Computed properties of LiHV2O6 (R3)

This crystal was derived from LiHNb2O6 (R3; itself made from LiNbO3 by substitution) by replacing Nb by V.

We optimised the atoms and lattice with plane-wave PBE, keeping the symmetry. We then ran the hybrid HSE03 on the result. For comparison we relaxed it with the machine-learned potential PET-OMAD-S.

Computing times, on virtual CPUs of a shared Intel Xeon (Granite Rapids) server
Method | k-points | One run
PBE | 6×6×6 | 35 s on 1 CPU
r2SCAN | 6×6×6 | 82 s on 1 CPU
HSE03 | 4×4×4 | 2.9 min on 1 CPU
PET-OMAD-S | n/a | under 1 s on 1 CPU
One run is the wall time to compute the 10-atom cell from scratch, at fixed geometry with those k-points, plus any analysis of its bands, orbitals and charges, which differs between methods.

A machine-learned potential finds that this structure, once disturbed, distorts and gains at least 166 meV per atom. The HSE03 k-mesh misses a band edge, which was reached by a step of 0.11 eV along the PBE bands. In PBE, the conduction edge lies off the points of symmetry and was only roughly located, which at times puts the electron mass 10% or more off. In PBE, the valence edge lies off the points of symmetry and was only roughly located, which at times puts the hole mass 10% or more off.

data_LiHV2O6
_symmetry_space_group_name_H-M 'R3'
_symmetry_Int_Tables_number 146
_cell_length_a 4.729
_cell_length_b 4.729
_cell_length_c 13.922
_cell_angle_alpha 90
_cell_angle_beta 90
_cell_angle_gamma 120
loop_
_atom_site_label
_atom_site_fract_x
_atom_site_fract_y
_atom_site_fract_z
H1 0 0 0.7308
Li1 0 0 0.294
O1 0.3398 0.0155 0.0633
O2 0 0.6325 0.2356
V1 0 0 0.0091
V2 0 0 0.513

At 0 K, PBE finds it unstable, with imaginary vibration at the zone centre (down to 1504i cm⁻¹).

Property | Method and value
Band gap (eV) | PBE gives 2.20, HSE03 gives 3.24
Formation energy (eV/atom) | PBE gives −1.893
Volume per atom (Å³) | PBE gives 8.99, PET-OMAD-S gives 8.50
Harmonic-mean electron mass (m_e) | PBE gives 2.318
Harmonic-mean hole mass (m_e) | PBE gives 2.48
Highest TO phonon at Γ (cm⁻¹) | PBE gives 1209, PET-OMAD-S gives 1213

In PBE the gap is indirect; the valence edge is mainly O p; the conduction edge is mainly V d.